Relaxed structures from a DFT study of interstitial N in In2O3 (Ia-3)

They can include metastable forms and reference structures, such as a clean host or a free molecule. Learned potentials proposed many of the starting structures, and made any amorphous part.

A periodic cell (In32NO48, charge -3), relaxed in HSE06:
81
Lattice="0 0 -10.1568 0 10.1568 0 10.1568 0 0" pbc="T T T"
In 7.65 2.161 -10.136
In 2.538 2.841 -10.121
In 2.559 7.943 -10.1
In 5.11 10.124 -10.125
In 7.534 7.255 -9.922
O 8.957 8.807 -9.476
O 3.693 1.313 -9.172
O 6.481 3.639 -9.2
O 1.378 6.412 -9.203
O 8.804 5.753 -8.959
O 9.204 1.38 -8.823
O 0.961 3.617 -8.845
O 5.758 6.28 -8.808
O 4.181 8.726 -8.768
O 1.439 9.201 -8.753
O 6.466 0.897 -8.727
O 3.685 4.028 -8.717
In 9.918 7.53 -7.977
In 5.134 2.518 -7.944
In 2.16 5.097 -7.65
In 7.978 9.919 -7.702
N 7.62 7.614 -7.614
In 2.917 10.136 -7.584
In 7.257 5.315 -7.531
In 10.1 2.558 -7.29
In 5.315 7.702 -7.256
O 1.393 1.049 -6.517
O 8.768 4.179 -6.507
O 3.638 6.032 -6.481
O 0.897 6.506 -6.465
O 4.117 1.46 -6.389
O 6.031 3.697 -6.411
O 9.478 8.955 -6.427
O 6.43 9.478 -6.277
O 1.385 3.763 -6.062
O 8.753 1.437 -6.034
O 3.699 8.822 -6.031
O 6.275 6.427 -5.756
In 7.701 7.977 -5.313
In 0.028 0.114 -5.057
In 2.539 2.236 -5.113
In 7.584 2.916 -5.098
In 4.962 5.056 -5.05
In 10.125 5.109 -5.109
In 2.518 7.29 -5.134
In 5.058 0.026 -4.963
O 8.726 6.465 -4.179
O 3.612 3.73 -4.068
O 1.462 8.845 -4.116
O 6.518 1.391 -4.027
O 9.171 3.692 -3.764
O 1.008 1.464 -3.731
O 1.313 6.062 -3.691
O 4.026 6.516 -3.685
O 8.824 9.203 -3.696
O 3.732 1.008 -3.613
O 6.388 4.115 -3.618
O 6.035 8.751 -3.641
In 10.137 7.65 -2.916
In 5.113 2.538 -2.841
In 7.943 5.133 -2.559
In 2.84 5.112 -2.538
In 2.237 10.121 -2.539
In 7.291 10.099 -2.518
In 10.121 2.538 -2.236
In 5.097 7.583 -2.161
O 8.846 0.961 -1.46
O 1.346 4.068 -1.464
O 6.41 6.03 -1.382
O 9.198 6.482 -1.436
O 1.05 8.716 -1.392
O 3.764 9.171 -1.386
O 6.063 1.384 -1.313
O 4.069 3.612 -1.346
O 8.716 3.685 -1.051
O 1.465 1.346 -1.009
O 3.615 6.388 -0.961
O 6.508 8.767 -0.898
In 0.02 5.05 -0.115
In 0.115 0.019 -0.027
In 5.05 4.963 -0.019

A periodic cell (In32NO48, charge -2, net moment 1 μB), relaxed in HSE06:
81
Lattice="0 0 -10.1568 0 10.1568 0 10.1568 0 0" pbc="T T T"
In 7.647 2.167 -10.128
In 2.532 2.848 -10.127
In 2.56 7.944 -10.117
In 5.104 10.133 -10.126
In 7.55 7.243 -10.045
O 8.921 8.782 -9.42
O 3.683 1.318 -9.173
O 6.5 3.667 -9.183
O 1.4 6.41 -9.198
O 8.814 5.881 -8.916
O 5.805 6.32 -8.856
O 9.203 1.367 -8.816
O 0.95 3.63 -8.838
O 4.154 8.728 -8.78
O 6.459 0.905 -8.717
O 3.693 4.036 -8.724
O 1.407 9.182 -8.734
In 10.03 7.585 -7.966
In 5.127 2.525 -7.947
In 7.982 9.95 -7.678
In 2.172 5.087 -7.643
In 7.252 5.283 -7.556
N 7.618 7.616 -7.617
In 2.906 10.146 -7.591
In 10.107 2.551 -7.286
In 5.204 7.647 -7.267
O 1.385 1.04 -6.51
O 8.775 4.171 -6.517
O 3.67 6.051 -6.5
O 0.923 6.504 -6.454
O 4.128 1.446 -6.396
O 6.031 3.709 -6.418
O 9.429 8.913 -6.378
O 6.42 9.352 -6.319
O 8.734 1.409 -6.051
O 1.394 3.758 -6.061
O 3.677 8.822 -6.036
O 6.313 6.451 -5.813
In 7.684 7.99 -5.189
In 2.546 2.228 -5.107
In 7.587 2.909 -5.106
In 4.991 5.07 -5.052
In 10.131 5.099 -5.108
In 2.518 7.289 -5.117
In 5.064 0.011 -4.994
In 0.029 0.104 -5.047
O 8.732 6.452 -4.16
O 6.511 1.373 -4.056
O 3.624 3.734 -4.081
O 1.456 8.84 -4.1
O 9.172 3.678 -3.761
O 1.005 1.462 -3.726
O 1.316 6.056 -3.685
O 4.04 6.514 -3.705
O 6.052 8.745 -3.658
O 8.826 9.204 -3.66
O 3.736 0.996 -3.628
O 6.395 4.108 -3.635
In 5.104 2.534 -2.857
In 10.151 7.641 -2.901
In 7.95 5.108 -2.563
In 2.846 5.1 -2.543
In 2.232 10.133 -2.535
In 7.284 10.125 -2.514
In 10.13 2.542 -2.22
In 5.083 7.592 -2.176
O 8.839 0.968 -1.442
O 4.073 3.614 -1.351
O 1.342 4.081 -1.449
O 6.408 6.028 -1.417
O 9.182 6.488 -1.419
O 1.038 8.719 -1.372
O 3.762 9.177 -1.392
O 6.062 1.398 -1.316
O 1.453 1.342 -0.996
O 8.723 3.703 -1.022
O 3.622 6.392 -0.977
O 6.502 8.781 -0.918
In 0.013 5.065 -0.083
In 0.086 0.006 -0.025
In 5.049 4.972 -0.03

A periodic cell (In32NO48, charge +3), relaxed in DD-RSH-CAM:
81
Lattice="0 0 -10.1568 0 10.1568 0 10.1568 0 0" pbc="T T T"
O 3.706 1.347 -9.209
O 6.469 3.739 -9.193
O 8.83 8.797 -9.159
O 1.359 6.594 -9.138
O 9.148 1.465 -8.882
O 4.065 8.668 -8.873
O 0.943 3.756 -8.831
O 3.696 4.105 -8.758
O 8.739 5.987 -8.765
O 6.026 6.495 -8.816
O 6.401 0.963 -8.733
O 1.334 9.476 -8.382
In 5.082 2.597 -7.979
In 9.956 7.407 -7.857
N 0.657 0.002 -7.619
In 3.38 0 -7.618
In 7.955 0 -7.62
In 2.196 5.078 -7.619
In 7.189 5.08 -7.618
In 9.956 2.751 -7.38
In 5.085 7.56 -7.257
O 1.335 0.677 -6.849
O 8.739 4.171 -6.473
O 3.696 6.052 -6.48
O 6.403 9.195 -6.502
O 4.067 1.488 -6.363
O 6.027 3.661 -6.422
O 0.944 6.402 -6.406
O 9.151 8.696 -6.355
O 8.829 1.361 -6.079
O 1.36 3.563 -6.099
O 6.469 6.418 -6.043
O 3.708 8.809 -6.028
In 7.598 2.892 -5.07
In 5.078 5.094 -5.063
In 2.529 7.268 -5.056
In 5.104 0 -5.014
In 2.596 2.294 -4.968
In 10.145 5.054 -5.036
In 7.577 7.919 -5.049
In 9.976 10.137 -4.883
O 6.509 1.346 -4.116
O 3.678 3.785 -4.073
O 8.73 6.409 -4.084
O 1.372 8.816 -4.078
O 0.988 1.405 -3.826
O 9.183 3.646 -3.749
O 6.422 4.102 -3.663
O 1.346 6.043 -3.66
O 4.099 6.51 -3.741
O 6.047 8.734 -3.726
O 3.741 1.005 -3.635
O 8.759 9.128 -3.562
In 5.101 2.568 -2.863
In 0.001 7.576 -2.863
In 2.214 0 -2.54
In 7.216 0.001 -2.54
In 2.887 5.079 -2.54
In 7.947 5.079 -2.541
In 0 2.582 -2.217
In 5.101 7.589 -2.217
O 8.759 1.029 -1.521
O 6.047 1.423 -1.353
O 1.346 4.113 -1.422
O 6.423 6.055 -1.417
O 3.741 9.153 -1.445
O 4.098 3.647 -1.339
O 9.183 6.512 -1.332
O 0.988 8.753 -1.254
O 1.372 1.341 -1.001
O 8.73 3.75 -0.997
O 3.677 6.372 -1.007
O 6.508 8.811 -0.965
In 9.974 0.022 -0.197
In 5.104 0 -0.065
In 2.596 7.863 -0.113
In 7.577 2.239 -0.033
In 2.529 2.889 -0.023
In 5.077 5.064 -0.018
In 10.146 5.104 -0.046
In 7.597 7.266 -0.009

A periodic cell (In32NO48, charge +2, net moment 1 μB), relaxed in DD-RSH-CAM:
81
Lattice="0 0 -10.1568 0 10.1568 0 10.1568 0 0" pbc="T T T"
In 7.612 7.289 -10.154
In 10.133 0.009 -10.1
In 5.181 0.081 -10.069
In 7.674 2.251 -10.089
In 2.536 2.895 -10.146
In 5.083 5.131 -10.113
In 10.147 5.07 -10.134
In 2.466 7.889 -10.043
O 3.678 1.379 -9.166
O 8.716 8.818 -9.193
O 6.499 3.77 -9.145
O 1.389 6.381 -9.146
O 4.073 8.782 -8.935
O 9.181 1.421 -8.788
O 0.965 3.648 -8.804
O 6.035 6.531 -8.818
O 6.433 1.019 -8.659
O 3.721 4.134 -8.739
O 8.789 6.062 -8.739
O 1.312 9.163 -8.71
In 5.067 2.583 -7.938
In 10.112 7.592 -7.935
In 2.861 0.013 -7.634
In 7.964 0 -7.617
In 2.176 5.061 -7.601
In 7.273 5.087 -7.6
In 10.137 2.553 -7.268
In 5.052 7.593 -7.299
O 6.429 9.142 -6.556
O 1.329 0.981 -6.502
O 8.802 4.098 -6.484
O 3.716 6.027 -6.488
O 4.084 1.408 -6.387
O 6.04 3.656 -6.398
O 0.954 6.487 -6.419
O 9.147 8.729 -6.433
O 1.406 3.743 -6.051
O 6.479 6.415 -6.063
O 3.658 8.783 -6.135
O 8.711 1.342 -6.046
In 5.171 10.127 -5.214
In 2.501 2.225 -5.134
In 7.613 2.884 -5.076
In 5.069 5.048 -5.098
In 10.148 5.069 -5.081
In 2.526 7.263 -5.104
In 7.616 7.932 -5.091
In 10.103 10.146 -5.133
O 6.423 1.367 -4.083
O 8.738 6.412 -4.114
O 1.3 8.755 -4.145
O 3.707 3.562 -4.036
O 3.551 0.45 -3.769
O 0.952 1.45 -3.77
O 6.062 8.738 -3.772
O 9.183 3.661 -3.721
O 6.466 4.163 -3.659
O 1.363 6.026 -3.676
O 4.114 6.428 -3.749
O 8.799 9.186 -3.656
In 10.127 7.55 -2.908
In 5.261 2.708 -2.732
N 4.16 0.688 -2.624
In 1.761 10.111 -2.562
In 7.29 0.028 -2.533
In 2.882 5.081 -2.544
In 8.007 5.087 -2.528
In 5.207 7.522 -2.285
In 10.148 2.575 -2.175
O 3.874 9.863 -1.781
O 8.868 0.95 -1.423
O 1.374 4.112 -1.395
O 6.456 6.041 -1.403
O 4.135 3.793 -1.309
O 9.19 6.5 -1.338
O 1.024 8.659 -1.298
O 6.205 1.51 -1.248
O 1.375 1.341 -0.959
O 8.764 3.747 -0.956
O 3.695 6.642 -1.03
O 6.413 8.827 -0.998

A periodic cell (In32NO48, charge +1, net moment 2 μB), relaxed in DD-RSH-CAM:
81
Lattice="0 0 -10.1568 0 10.1568 0 10.1568 0 0" pbc="T T T"
O 3.7 1.407 -9.168
O 6.482 3.766 -9.209
O 1.355 6.536 -9.198
O 8.805 8.786 -9.199
O 9.178 1.423 -8.865
N 1.425 9.545 -8.875
O 6.431 0.995 -8.766
O 0.972 3.718 -8.834
O 3.722 4.157 -8.761
O 8.733 5.984 -8.798
O 6.029 6.534 -8.831
O 4.029 8.789 -8.81
In 5.109 2.612 -7.991
In 9.916 7.399 -7.863
O 1.273 8.952 -7.805
In 7.965 0.021 -7.639
In 2.19 5.113 -7.629
In 7.229 5.084 -7.617
In 3.143 0.159 -7.486
In 0.023 2.56 -7.305
In 5.077 7.65 -7.282
O 1.438 1.035 -6.502
O 8.81 4.121 -6.521
O 3.711 6.106 -6.504
O 6.417 9.226 -6.518
O 4.223 1.533 -6.365
O 6.056 3.71 -6.439
O 0.936 6.454 -6.416
O 9.117 8.724 -6.417
O 8.784 1.359 -6.091
O 1.422 3.754 -6.068
O 6.486 6.459 -6.069
O 3.729 8.865 -6.008
In 0.022 0.018 -5.109
In 2.542 2.251 -5.06
In 7.634 2.908 -5.106
In 0.004 5.072 -5.073
In 5.08 5.118 -5.087
In 2.54 7.308 -5.095
In 7.607 7.982 -5.074
In 5.131 0.039 -5.043
O 6.524 1.385 -4.114
O 3.673 3.773 -4.116
O 8.736 6.44 -4.117
O 1.418 8.835 -4.122
O 9.183 3.684 -3.757
O 4.11 6.528 -3.751
O 3.746 1.012 -3.662
O 0.977 1.439 -3.75
O 6.429 4.131 -3.685
O 1.353 6.081 -3.674
O 6.073 8.764 -3.734
O 8.825 9.212 -3.666
In 5.09 2.579 -2.893
In 10.152 7.633 -2.914
In 2.202 0.04 -2.561
In 7.259 0.028 -2.572
In 2.89 5.094 -2.574
In 7.958 5.103 -2.565
In 0.014 2.595 -2.236
In 5.098 7.633 -2.228
O 8.763 1.051 -1.501
O 6.038 1.436 -1.361
O 4.101 3.682 -1.358
O 1.355 4.139 -1.438
O 6.421 6.076 -1.438
O 9.18 6.522 -1.368
O 3.737 9.189 -1.443
O 0.97 8.771 -1.345
O 1.389 1.378 -1.004
O 8.741 3.759 -1.003
O 3.676 6.423 -1.016
O 6.497 8.843 -0.979
In 10.003 0.053 -0.182
In 0.005 5.103 -0.053
In 2.578 7.918 -0.107
In 5.073 0.029 -0.021
In 7.594 2.245 -0.028
In 2.532 2.91 -0.015
In 5.076 5.099 -0.025
In 7.598 7.287 -0.041

A periodic cell (In32NO48, net moment 1 μB), relaxed in DD-RSH-CAM:
81
Lattice="0 0 -10.1568 0 10.1568 0 10.1568 0 0" pbc="T T T"
O 3.766 1.45 -9.228
O 6.489 3.764 -9.212
O 1.371 6.501 -9.213
O 8.745 8.784 -9.181
N 1.498 9.631 -8.862
O 6.447 0.994 -8.763
O 9.169 1.441 -8.831
O 0.977 3.7 -8.835
O 3.724 4.173 -8.764
O 8.748 5.983 -8.791
O 6.043 6.518 -8.824
O 4.119 8.769 -8.837
In 5.109 2.602 -8
In 9.93 7.435 -7.871
O 1.238 8.882 -7.799
In 7.96 0.014 -7.628
In 3.057 0.141 -7.572
In 2.18 5.116 -7.64
In 7.235 5.08 -7.62
In 0.019 2.554 -7.294
In 5.079 7.657 -7.286
O 1.395 1.052 -6.468
O 8.803 4.118 -6.509
O 3.71 6.103 -6.511
O 6.407 9.225 -6.509
O 4.174 1.505 -6.413
O 6.048 3.702 -6.438
O 0.926 6.439 -6.412
O 9.086 8.721 -6.389
O 8.76 1.357 -6.074
O 1.421 3.759 -6.067
O 6.481 6.454 -6.064
O 3.715 8.867 -6.037
In 0.019 0.007 -5.124
In 5.104 0.04 -5.071
In 2.534 2.241 -5.071
In 7.628 2.904 -5.101
In 0.003 5.069 -5.067
In 5.07 5.119 -5.091
In 2.525 7.32 -5.129
In 7.592 7.983 -5.061
O 6.511 1.381 -4.119
O 3.668 3.772 -4.12
O 8.729 6.436 -4.109
O 1.415 8.834 -4.144
O 4.103 6.535 -3.756
O 3.74 1.016 -3.674
O 0.968 1.432 -3.743
O 9.182 3.675 -3.745
O 6.426 4.133 -3.686
O 1.35 6.083 -3.677
O 6.059 8.774 -3.735
O 8.82 9.209 -3.659
In 5.087 2.577 -2.897
In 10.154 7.634 -2.913
In 2.195 0.034 -2.564
In 7.278 0.03 -2.562
In 2.889 5.116 -2.569
In 7.958 5.098 -2.556
In 0.015 2.568 -2.217
In 5.079 7.648 -2.221
O 8.802 1.007 -1.446
O 6.065 1.446 -1.372
O 4.111 3.705 -1.372
O 1.357 4.143 -1.442
O 6.416 6.078 -1.44
O 9.175 6.516 -1.363
O 0.986 8.751 -1.387
O 3.741 9.212 -1.446
O 1.422 1.392 -1.017
O 8.747 3.751 -0.999
O 3.666 6.454 -1.003
O 6.5 8.839 -0.993
In 10.089 0.023 -0.087
In 2.562 7.975 -0.055
In 5.093 0.034 -0.027
In 7.619 2.228 -0.013
In 2.548 2.914 -0.026
In 0.015 5.103 -0.047
In 5.071 5.113 -0.022
In 7.596 7.287 -0.035

A periodic cell (In32NO48, charge -1), relaxed in DD-RSH-CAM:
81
Lattice="0 0 -10.1568 0 10.1568 0 10.1568 0 0" pbc="T T T"
In 5.11 0.021 -10.153
In 5.101 5.099 -10.153
O 8.775 8.819 -9.33
O 3.705 1.385 -9.204
O 6.514 3.76 -9.191
O 1.457 6.449 -9.234
O 1.441 9.259 -8.861
O 9.213 1.476 -8.849
O 1.005 3.69 -8.827
O 3.753 4.13 -8.754
O 8.831 6.023 -8.83
O 6.073 6.525 -8.803
O 4.154 8.773 -8.814
O 6.466 0.989 -8.744
In 0.07 7.621 -8.076
In 5.118 2.568 -7.976
In 2.894 0.039 -7.64
In 8.008 0.026 -7.63
In 2.214 5.098 -7.625
In 7.302 5.172 -7.606
In 0.006 2.591 -7.277
In 5.095 7.657 -7.262
N 9.49 9.005 -6.663
O 1.395 1.057 -6.532
O 8.814 4.199 -6.504
O 3.738 6.076 -6.509
O 1.051 6.491 -6.467
O 6.416 9.227 -6.461
O 4.129 1.458 -6.446
O 6.067 3.684 -6.435
O 8.78 7.731 -6.439
O 1.411 3.772 -6.055
O 3.653 8.85 -6.066
O 8.766 1.48 -6.045
O 6.39 6.407 -6.009
In 0.018 0.041 -5.082
In 5.081 0.05 -5.104
In 2.538 2.229 -5.108
In 7.624 2.935 -5.08
In 5.045 5.07 -5.092
In 10.128 5.177 -5.121
In 2.531 7.305 -5.106
In 7.458 7.895 -4.929
O 6.497 1.371 -4.102
O 3.652 3.75 -4.111
O 1.442 8.829 -4.085
O 8.696 6.398 -4.011
O 0.983 1.433 -3.753
O 3.734 1.01 -3.68
O 9.197 3.685 -3.748
O 6.414 4.115 -3.655
O 1.338 6.081 -3.684
O 4.094 6.512 -3.729
O 5.979 8.783 -3.697
O 8.772 9.177 -3.668
In 5.084 2.557 -2.887
In 10.149 7.639 -2.894
In 2.208 0.018 -2.558
In 2.882 5.11 -2.557
In 7.274 0.031 -2.539
In 7.971 5.067 -2.525
In 0.011 2.564 -2.227
In 5.063 7.631 -2.175
O 8.824 1.006 -1.45
O 4.117 3.693 -1.359
O 1.365 4.127 -1.439
O 6.433 6.065 -1.415
O 9.216 6.5 -1.357
O 0.985 8.769 -1.386
O 3.746 9.221 -1.419
O 6.065 1.442 -1.343
O 1.436 1.385 -1.007
O 8.76 3.737 -0.992
O 3.678 6.447 -0.974
O 6.488 8.824 -0.989
In 0.017 0.032 -0.034
In 7.643 2.221 -0.001
In 2.56 2.906 -0.014
In 0.022 5.088 -0.028
In 7.647 7.283 -0.029
In 2.569 8.01 -0.03

A periodic cell (In32NO48, charge -3), relaxed in DD-RSH-CAM:
81
Lattice="0 0 -10.1568 0 10.1568 0 10.1568 0 0" pbc="T T T"
In 7.646 2.149 -10.139
In 2.538 2.845 -10.125
In 2.551 7.948 -10.104
In 5.107 10.127 -10.128
In 7.531 7.261 -9.917
O 8.982 8.786 -9.468
O 3.705 1.325 -9.171
O 6.449 3.609 -9.23
O 1.372 6.418 -9.196
O 8.784 5.762 -8.983
O 9.196 1.372 -8.816
O 0.96 3.62 -8.836
O 5.767 6.256 -8.787
O 4.195 8.732 -8.764
O 1.469 9.231 -8.786
O 6.471 0.882 -8.732
O 3.672 4.035 -8.73
In 9.914 7.526 -7.971
In 5.13 2.525 -7.949
In 7.972 9.914 -7.706
In 2.149 5.095 -7.646
N 7.62 7.613 -7.614
In 2.929 10.139 -7.588
In 7.263 5.32 -7.527
In 10.104 2.551 -7.285
In 5.319 7.706 -7.261
O 1.406 1.042 -6.504
O 8.764 4.193 -6.502
O 0.882 6.501 -6.469
O 4.118 1.456 -6.398
O 6.038 3.705 -6.419
O 3.608 6.002 -6.448
O 9.47 8.98 -6.449
O 6.449 9.468 -6.254
O 1.373 3.751 -6.063
O 8.785 1.467 -6.004
O 3.705 8.815 -6.038
O 6.249 6.448 -5.764
In 7.705 7.97 -5.318
In 0.032 0.108 -5.059
In 2.539 2.232 -5.109
In 7.588 2.927 -5.095
In 10.127 5.106 -5.106
In 2.526 7.285 -5.13
In 5.059 0.031 -4.968
In 4.966 5.058 -5.045
O 8.731 6.469 -4.194
O 3.623 3.721 -4.07
O 1.457 8.836 -4.117
O 6.504 1.404 -4.035
O 9.171 3.703 -3.752
O 1.006 1.452 -3.722
O 1.325 6.062 -3.703
O 4.034 6.503 -3.672
O 8.816 9.195 -3.704
O 3.723 1.007 -3.624
O 6.397 4.117 -3.621
O 6.005 8.784 -3.61
In 10.139 7.646 -2.928
In 5.109 2.539 -2.845
In 7.949 5.129 -2.551
In 2.845 5.109 -2.537
In 2.233 10.124 -2.539
In 7.285 10.104 -2.526
In 10.125 2.537 -2.233
In 5.095 7.587 -2.15
O 8.837 0.959 -1.456
O 1.355 4.069 -1.453
O 9.229 6.449 -1.467
O 4.071 3.624 -1.355
O 6.418 6.038 -1.374
O 1.043 8.729 -1.405
O 3.752 9.171 -1.374
O 6.063 1.373 -1.326
O 1.454 1.355 -1.007
O 8.73 3.671 -1.043
O 3.62 6.397 -0.96
O 6.503 8.763 -0.883
In 0.019 5.044 -0.11
In 0.11 0.018 -0.032
In 5.045 4.968 -0.018

A periodic cell (In32NO48, charge -2, net moment 1 μB), relaxed in DD-RSH-CAM:
81
Lattice="0 0 -10.1568 0 10.1568 0 10.1568 0 0" pbc="T T T"
In 7.644 2.159 -10.129
In 2.532 2.852 -10.129
In 7.557 7.245 -10.054
In 2.554 7.947 -10.119
In 5.103 10.132 -10.126
O 8.938 8.771 -9.419
O 3.692 1.325 -9.172
O 6.477 3.645 -9.201
O 1.393 6.416 -9.191
O 8.8 5.89 -8.932
O 9.197 1.361 -8.81
O 0.95 3.636 -8.829
O 5.812 6.299 -8.842
O 4.16 8.731 -8.776
O 6.463 0.894 -8.723
O 3.683 4.04 -8.734
O 1.421 9.192 -8.75
In 5.125 2.529 -7.952
In 10.032 7.59 -7.964
In 7.979 9.944 -7.68
In 2.166 5.087 -7.64
In 7.255 5.288 -7.554
N 7.618 7.615 -7.617
In 2.912 10.146 -7.594
In 10.109 2.547 -7.282
In 5.202 7.642 -7.27
O 1.395 1.036 -6.5
O 8.771 4.182 -6.51
O 3.656 6.041 -6.484
O 0.918 6.502 -6.458
O 4.128 1.44 -6.405
O 6.037 3.715 -6.424
O 9.422 8.934 -6.391
O 6.433 9.343 -6.303
O 1.385 3.751 -6.062
O 8.757 1.431 -6.032
O 3.684 8.816 -6.042
O 6.295 6.462 -5.815
In 7.678 7.988 -5.18
In 2.546 2.224 -5.105
In 7.59 2.917 -5.105
In 10.132 5.101 -5.107
In 2.523 7.286 -5.115
In 5.067 0.015 -5.001
In 0.031 0.101 -5.049
In 4.995 5.069 -5.05
O 8.737 6.457 -4.165
O 6.5 1.382 -4.06
O 3.633 3.726 -4.082
O 1.45 8.832 -4.099
O 9.173 3.69 -3.752
O 1.004 1.452 -3.718
O 1.325 6.059 -3.694
O 4.044 6.503 -3.697
O 8.818 9.197 -3.666
O 3.728 0.995 -3.639
O 6.404 4.107 -3.639
O 6.038 8.764 -3.643
In 5.102 2.533 -2.861
In 10.152 7.638 -2.907
In 7.956 5.105 -2.559
In 2.849 5.098 -2.543
In 2.228 10.135 -2.535
In 7.279 10.127 -2.518
In 10.132 2.543 -2.216
In 5.082 7.594 -2.17
O 8.831 0.969 -1.438
O 4.074 3.624 -1.359
O 1.35 4.082 -1.439
O 6.417 6.036 -1.411
O 9.197 6.469 -1.434
O 1.034 8.73 -1.38
O 3.752 9.174 -1.383
O 6.062 1.386 -1.326
O 1.444 1.35 -0.995
O 8.735 3.694 -1.017
O 3.627 6.401 -0.978
O 6.497 8.775 -0.912
In 0.011 5.061 -0.076
In 0.082 0.007 -0.027
In 5.046 4.976 -0.028

A periodic cell (In32NO48, charge +2, net moment 1 μB), relaxed in HSE06:
81
Lattice="0 0 -10.1568 0 10.1568 0 10.1568 0 0" pbc="T T T"
In 7.624 7.291 -10.155
O 3.686 1.335 -9.2
O 6.482 3.751 -9.2
O 8.814 8.83 -9.158
O 1.391 6.63 -9.122
O 9.033 1.509 -8.916
O 0.952 3.779 -8.855
O 4.061 8.644 -8.867
O 3.713 4.113 -8.754
O 6.047 6.506 -8.827
O 6.36 0.951 -8.728
O 8.79 6.041 -8.745
O 1.198 9.824 -8.385
In 5.087 2.577 -7.978
In 10.04 7.54 -7.868
In 7.943 0.033 -7.623
In 2.2 5.084 -7.614
In 7.237 5.086 -7.63
In 3.323 10.105 -7.599
N 0.913 0.674 -7.539
In 9.979 2.701 -7.429
In 5.113 7.55 -7.254
O 8.778 4.168 -6.497
O 3.724 6.027 -6.489
O 6.43 9.186 -6.511
O 1.53 0.439 -6.377
O 4.126 1.46 -6.383
O 6.054 3.654 -6.429
O 0.97 6.446 -6.401
O 9.177 8.748 -6.377
O 8.813 1.371 -6.072
O 1.376 3.571 -6.127
O 6.51 6.407 -6.042
O 3.771 8.757 -6.007
In 7.623 2.885 -5.081
In 0.018 5.044 -5.059
In 5.089 5.072 -5.077
In 2.549 7.271 -5.054
In 7.62 7.93 -5.064
In 2.572 2.225 -5.03
In 5.131 10.148 -5.028
In 10.052 10.141 -4.927
O 6.532 1.338 -4.115
O 3.665 3.749 -4.113
O 8.758 6.411 -4.101
O 1.424 8.796 -4.028
O 0.991 1.424 -3.77
O 9.194 3.651 -3.76
O 3.752 0.978 -3.652
O 6.428 4.103 -3.664
O 1.359 6.027 -3.661
O 4.124 6.495 -3.743
O 6.082 8.723 -3.728
O 8.805 9.134 -3.582
In 5.096 2.554 -2.893
In 0.032 7.592 -2.854
In 2.901 5.06 -2.557
In 7.963 5.091 -2.557
In 2.217 0.017 -2.521
In 7.266 10.155 -2.539
In 0.013 2.589 -2.216
In 5.121 7.59 -2.22
O 8.802 1.026 -1.512
O 3.766 9.164 -1.453
O 6.044 1.422 -1.368
O 1.353 4.137 -1.421
O 6.441 6.058 -1.422
O 4.113 3.638 -1.349
O 9.197 6.541 -1.334
O 0.996 8.77 -1.223
O 1.404 1.37 -0.985
O 8.734 3.779 -1.002
O 3.681 6.376 -1.006
O 6.522 8.822 -0.959
In 5.096 0.005 -0.052
In 10.047 0.073 -0.095
In 7.556 2.254 -0.076
In 2.603 7.89 -0.111
In 2.539 2.892 -0.008
In 0.002 5.14 -0.041
In 5.089 5.068 -0.023

A periodic cell (In32NO48, charge +2, net moment 1 μB), relaxed in DD-RSH-CAM:
81
Lattice="0 0 -10.1568 0 10.1568 0 10.1568 0 0" pbc="T T T"
O 3.699 1.343 -9.196
O 6.473 3.746 -9.2
O 8.823 8.827 -9.154
O 1.385 6.641 -9.124
O 9.031 1.508 -8.912
O 4.052 8.655 -8.862
O 0.947 3.791 -8.849
O 3.707 4.111 -8.76
O 8.779 6.041 -8.754
O 6.046 6.498 -8.82
O 6.367 0.95 -8.736
O 1.203 9.874 -8.38
In 5.09 2.573 -7.98
In 10.031 7.523 -7.87
In 7.943 0.033 -7.623
In 2.198 5.082 -7.613
In 7.233 5.082 -7.629
In 3.318 10.108 -7.597
N 0.916 0.692 -7.531
In 9.974 2.706 -7.427
In 5.109 7.553 -7.252
O 8.771 4.163 -6.493
O 3.718 6.028 -6.481
O 6.438 9.184 -6.503
O 1.525 0.45 -6.386
O 4.124 1.451 -6.386
O 6.051 3.66 -6.434
O 0.966 6.43 -6.406
O 9.175 8.742 -6.383
O 8.814 1.368 -6.073
O 1.374 3.563 -6.124
O 6.5 6.412 -6.047
O 3.776 8.756 -6.012
In 7.622 2.884 -5.082
In 0.014 5.044 -5.058
In 5.091 5.072 -5.074
In 2.553 7.264 -5.052
In 7.616 7.932 -5.063
In 2.576 2.224 -5.023
In 5.133 10.146 -5.028
In 10.06 10.132 -4.936
O 6.525 1.341 -4.112
O 3.674 3.744 -4.108
O 8.761 6.415 -4.097
O 1.419 8.786 -4.026
O 0.994 1.411 -3.768
O 9.193 3.656 -3.757
O 3.75 0.978 -3.655
O 6.435 4.098 -3.671
O 1.363 6.028 -3.668
O 4.123 6.488 -3.738
O 6.084 8.73 -3.723
O 8.805 9.136 -3.597
In 5.099 2.552 -2.891
In 0.028 7.593 -2.856
In 2.903 5.06 -2.555
In 7.962 5.09 -2.557
In 2.215 0.014 -2.522
In 7.271 10.154 -2.54
In 0.012 2.584 -2.218
In 5.124 7.59 -2.221
O 8.8 1.023 -1.501
O 6.051 1.416 -1.37
O 4.114 3.646 -1.355
O 1.356 4.135 -1.418
O 6.447 6.061 -1.415
O 3.765 9.162 -1.447
O 9.199 6.532 -1.339
O 1.003 8.781 -1.224
O 1.4 1.379 -0.988
O 8.738 3.773 -1.009
O 3.69 6.38 -1.01
O 6.517 8.818 -0.962
In 5.098 0.007 -0.052
In 10.051 0.079 -0.091
In 7.559 2.25 -0.071
In 2.608 7.886 -0.115
In 2.542 2.898 -0.013
In 5.089 5.068 -0.025
In 10.156 5.135 -0.044
In 7.625 7.29 -0.003
